Computed properties of Ti7CrN8 (P-3m1)

Ti7CrN8 was built from Mo7CrN8 (P3m1; itself made from MoN by substitution) by replacing Mo by Ti.

Quantum ESPRESSO relaxed the cell in PBEsol, with GBRV 1.5 ultrasoft PBEsol pseudopotentials, cutoffs of 50 Ry for the orbitals and 400 Ry for the density, and Gaussian smearing of 0.1 eV. A copy was also relaxed with the machine-learned potential SevenNet-l3i5.

Computing times, on virtual CPUs of a shared server
Method | k-points | One run
PBEsol (Quantum ESPRESSO) | 6×6×6 | 4.1 min on 16 CPUs
SevenNet-l3i5 | n/a | 1.3 s on 1 CPU
One run is the wall time to compute the 16-atom cell from scratch, at fixed geometry with those k-points, plus any analysis of its bands, orbitals and charges, which differs between methods.

The density of states is a broadened average over interpolated bands, and can be 20% or more from the value at the Fermi level itself. The spins were started parallel, and another order may lie lower.

data_Ti7CrN8
_symmetry_space_group_name_H-M 'P-3m1'
_symmetry_Int_Tables_number 164
_cell_length_a 5.81
_cell_length_b 5.81
_cell_length_c 5.163
_cell_angle_alpha 90
_cell_angle_beta 90
_cell_angle_gamma 120
loop_
_atom_site_label
_atom_site_fract_x
_atom_site_fract_y
_atom_site_fract_z
N1 0.33 0.165 0.2473
N2 0.3333 0.6667 0.2488
Cr1 0 0 0
Ti1 0 0.5 0
Ti2 0 0.5 0.5
Ti3 0 0 0.5

Property | Method and value
Formation energy (eV/atom) | PBEsol gives −1.578, SevenNet-l3i5 gives −1.410
Spin moment per atom (μB) | PBEsol gives 0.11
Volume per atom (Å³) | PBEsol gives 9.43, SevenNet-l3i5 gives 9.59
Bulk modulus (GPa) | SevenNet-l3i5 gives 274
Density of states within 0.4 eV of E_F (states/eV per atom) | PBEsol gives 0.47

It has no band gap in PBEsol, and the states at the Fermi level are mainly Ti d.

At 0 K, SevenNet-l3i5 finds no imaginary vibration in a supercell of 32 atoms.